Relaxed structures: Ba2SO

In Ba2SO, every Ba atom was replaced by Mg, Ca, Sr or Cd. Each began in the structure of Ba2SO, and the atoms and the lattice relaxed within its symmetry.

Ba2SO (P4/mmm), relaxed in r2SCAN (VASP):
{"group": "P4/mmm", "cell": {"a": 4.291, "c": 6.074}, "sites": [["Ba", "1a", 0, 0, 0], ["Ba", "1d", 0.5, 0.5, 0.5], ["O", "1c", 0.5, 0.5, 0], ["S", "1b", 0, 0, 0.5]]}

Ba2SO (P4/mmm), relaxed in r2SCAN+rVV10 (VASP):
{"group": "P4/mmm", "cell": {"a": 4.272, "c": 6.046}, "sites": [["Ba", "1a", 0, 0, 0], ["Ba", "1d", 0.5, 0.5, 0.5], ["O", "1c", 0.5, 0.5, 0], ["S", "1b", 0, 0, 0.5]]}

Ba2SO (P4/mmm), relaxed in vdW-DF-C09 (SIESTA):
{"group": "P4/mmm", "cell": {"a": 4.252, "c": 6.024}, "sites": [["Ba", "1a", 0, 0, 0], ["Ba", "1d", 0.5, 0.5, 0.5], ["O", "1c", 0.5, 0.5, 0], ["S", "1b", 0, 0, 0.5]]}

Mg2SO (P4/mmm), unstable to distortion according to a learned potential, relaxed in r2SCAN (VASP):
{"group": "P4/mmm", "cell": {"a": 3.403, "c": 4.752}, "sites": [["Mg", "1a", 0, 0, 0], ["Mg", "1d", 0.5, 0.5, 0.5], ["O", "1c", 0.5, 0.5, 0], ["S", "1b", 0, 0, 0.5]]}

Mg2SO (P4/mmm), unstable to distortion according to a learned potential, relaxed in r2SCAN+rVV10 (VASP):
{"group": "P4/mmm", "cell": {"a": 3.395, "c": 4.741}, "sites": [["Mg", "1a", 0, 0, 0], ["Mg", "1d", 0.5, 0.5, 0.5], ["O", "1c", 0.5, 0.5, 0], ["S", "1b", 0, 0, 0.5]]}

Mg2SO (P4/mmm), unstable to distortion according to a learned potential, relaxed in vdW-DF-C09 (SIESTA):
{"group": "P4/mmm", "cell": {"a": 3.422, "c": 4.785}, "sites": [["Mg", "1a", 0, 0, 0], ["Mg", "1d", 0.5, 0.5, 0.5], ["O", "1c", 0.5, 0.5, 0], ["S", "1b", 0, 0, 0.5]]}

Ca2SO (P4/mmm), unstable to distortion according to a learned potential, relaxed in r2SCAN+rVV10 (VASP):
{"group": "P4/mmm", "cell": {"a": 3.763, "c": 5.325}, "sites": [["Ca", "1a", 0, 0, 0], ["Ca", "1d", 0.5, 0.5, 0.5], ["O", "1c", 0.5, 0.5, 0], ["S", "1b", 0, 0, 0.5]]}

Ca2SO (P4/mmm), unstable to distortion according to a learned potential, relaxed in vdW-DF-C09 (SIESTA):
{"group": "P4/mmm", "cell": {"a": 3.739, "c": 5.298}, "sites": [["Ca", "1a", 0, 0, 0], ["Ca", "1d", 0.5, 0.5, 0.5], ["O", "1c", 0.5, 0.5, 0], ["S", "1b", 0, 0, 0.5]]}

Sr2SO (P4/mmm), unstable to distortion according to a learned potential, relaxed in r2SCAN (VASP):
{"group": "P4/mmm", "cell": {"a": 4.025, "c": 5.697}, "sites": [["O", "1c", 0.5, 0.5, 0], ["S", "1b", 0, 0, 0.5], ["Sr", "1a", 0, 0, 0], ["Sr", "1d", 0.5, 0.5, 0.5]]}

Sr2SO (P4/mmm), unstable to distortion according to a learned potential, relaxed in r2SCAN+rVV10 (VASP):
{"group": "P4/mmm", "cell": {"a": 4.01, "c": 5.677}, "sites": [["O", "1c", 0.5, 0.5, 0], ["S", "1b", 0, 0, 0.5], ["Sr", "1a", 0, 0, 0], ["Sr", "1d", 0.5, 0.5, 0.5]]}

Sr2SO (P4/mmm), unstable to distortion according to a learned potential, relaxed in vdW-DF-C09 (SIESTA):
{"group": "P4/mmm", "cell": {"a": 3.989, "c": 5.656}, "sites": [["O", "1c", 0.5, 0.5, 0], ["S", "1b", 0, 0, 0.5], ["Sr", "1a", 0, 0, 0], ["Sr", "1d", 0.5, 0.5, 0.5]]}

Cd2SO (P4/mmm), unstable to distortion according to a learned potential, relaxed in r2SCAN (VASP):
{"group": "P4/mmm", "cell": {"a": 3.659, "c": 5.05}, "sites": [["Cd", "1a", 0, 0, 0], ["Cd", "1d", 0.5, 0.5, 0.5], ["O", "1c", 0.5, 0.5, 0], ["S", "1b", 0, 0, 0.5]]}

Cd2SO (P4/mmm), unstable to distortion according to a learned potential, relaxed in PBEsol (Quantum ESPRESSO):
{"group": "P4/mmm", "cell": {"a": 3.63, "c": 5.013}, "sites": [["Cd", "1a", 0, 0, 0], ["Cd", "1d", 0.5, 0.5, 0.5], ["O", "1c", 0.5, 0.5, 0], ["S", "1b", 0, 0, 0.5]]}

Cd2SO (P4/mmm), unstable to distortion according to a learned potential, relaxed in r2SCAN+rVV10 (VASP):
{"group": "P4/mmm", "cell": {"a": 3.641, "c": 5.035}, "sites": [["Cd", "1a", 0, 0, 0], ["Cd", "1d", 0.5, 0.5, 0.5], ["O", "1c", 0.5, 0.5, 0], ["S", "1b", 0, 0, 0.5]]}

Cd2SO (P4/mmm), unstable to distortion according to a learned potential, relaxed in vdW-DF-C09 (SIESTA):
{"group": "P4/mmm", "cell": {"a": 3.628, "c": 5.03}, "sites": [["Cd", "1a", 0, 0, 0], ["Cd", "1d", 0.5, 0.5, 0.5], ["O", "1c", 0.5, 0.5, 0], ["S", "1b", 0, 0, 0.5]]}

Sr2SO (P4/mmm), held on the lattice of Ba2SO, relaxed in r2SCAN (VASP):
{"group": "P4/mmm", "cell": {"a": 4.291, "c": 6.074}, "sites": [["O", "1c", 0.5, 0.5, 0], ["S", "1b", 0, 0, 0.5], ["Sr", "1a", 0, 0, 0], ["Sr", "1d", 0.5, 0.5, 0.5]]}

Sr2SO (P4/mmm), held on the lattice of Ba2SO, relaxed in PBEsol (Quantum ESPRESSO):
{"group": "P4/mmm", "cell": {"a": 4.25, "c": 6.017}, "sites": [["O", "1c", 0.5, 0.5, 0], ["S", "1b", 0, 0, 0.5], ["Sr", "1a", 0, 0, 0], ["Sr", "1d", 0.5, 0.5, 0.5]]}

Sr2SO (P4/mmm), held on the lattice of Ba2SO, relaxed in r2SCAN+rVV10 (VASP):
{"group": "P4/mmm", "cell": {"a": 4.272, "c": 6.046}, "sites": [["O", "1c", 0.5, 0.5, 0], ["S", "1b", 0, 0, 0.5], ["Sr", "1a", 0, 0, 0], ["Sr", "1d", 0.5, 0.5, 0.5]]}

Sr2SO (P4/mmm), held on the lattice of Ba2SO, relaxed in vdW-DF-C09 (SIESTA):
{"group": "P4/mmm", "cell": {"a": 4.252, "c": 6.025}, "sites": [["O", "1c", 0.5, 0.5, 0], ["S", "1b", 0, 0, 0.5], ["Sr", "1a", 0, 0, 0], ["Sr", "1d", 0.5, 0.5, 0.5]]}
